Computed properties of ZrP12 (Fm-3m)

This crystal was modelled from UB12 (Fm-3m) by replacing U by Zr, then replacing B by P.

How was it computed?
r2SCAN: meta-GGA DFT (our DFT code), gave the structure
HSE06: hybrid DFT (our DFT code), relaxed for itself
PBEsol: plane-wave DFT (our DFT code), relaxed for itself
SevenNet-0: machine-learned potential, relaxed for itself

Computing times, on virtual CPUs of a shared AMD EPYC server
Method | k-points | One run
r2SCAN (our DFT code) | 7×7×7 | 34 s on 1 CPU
PBEsol (our DFT code) | 7×7×7 | 21 s on 1 CPU
r2SCAN+rVV10+SOC (our DFT code) | 7×7×7 | 33 s on 2 CPUs
TM (VASP) | 7×7×7 | not given
HSE06 (our DFT code) | 7×7×7 | 44 s on 8 CPUs
HISS (our DFT code) | 7×7×7 | 47 s on 8 CPUs
SevenNet-0 | n/a | under 1 s on 1 CPU
One run is the wall time to compute the 13-atom cell from scratch, at fixed geometry with those k-points, plus any analysis of its bands, orbitals and charges, which differs between methods.

A machine-learned potential finds that this structure, once disturbed, distorts and gains at least 609 meV per atom. The formation energy's elemental references include orthorhombic P. HSE06 tends to make a metal's bands too wide and its moments too large, so a GGA is often nearer to measurement. The density of states is a broadened average over interpolated bands, and can be 20% or more from the value at the Fermi level itself.

Where are the atoms?
Cubic, Fm-3m (No. 225), with a = 10.055 Å
P 48i (0, 0.1759, 0.3241)
Zr 4a (0, 0, 0)

What does the calculation predict?
Property | Method and value
Formation energy (eV/atom) | r2SCAN gives 0.801, HSE06 gives 0.866, PBEsol gives 0.655, SevenNet-0 gives 0.633
Volume per atom (Å³) | r2SCAN gives 19.55, HSE06 gives 19.04, PBEsol gives 18.73, SevenNet-0 gives 20.63
Density of states within 0.4 eV of E_F (states/eV per atom) | r2SCAN gives 0.80, HSE06 gives 0.65, PBEsol gives 0.86
Highest phonon at Γ (cm⁻¹) | r2SCAN gives 393, HSE06 gives 351, PBEsol gives 328, SevenNet-0 gives 419

It has no band gap in r2SCAN, and the states at the Fermi level are mainly Zr d and P p. It has none in HSE06 or HISS either.

What is known of its stability?
At 0 K, r2SCAN finds it unstable, with imaginary vibration at the zone centre (down to 272i cm⁻¹). In r2SCAN it is unstable against its elements.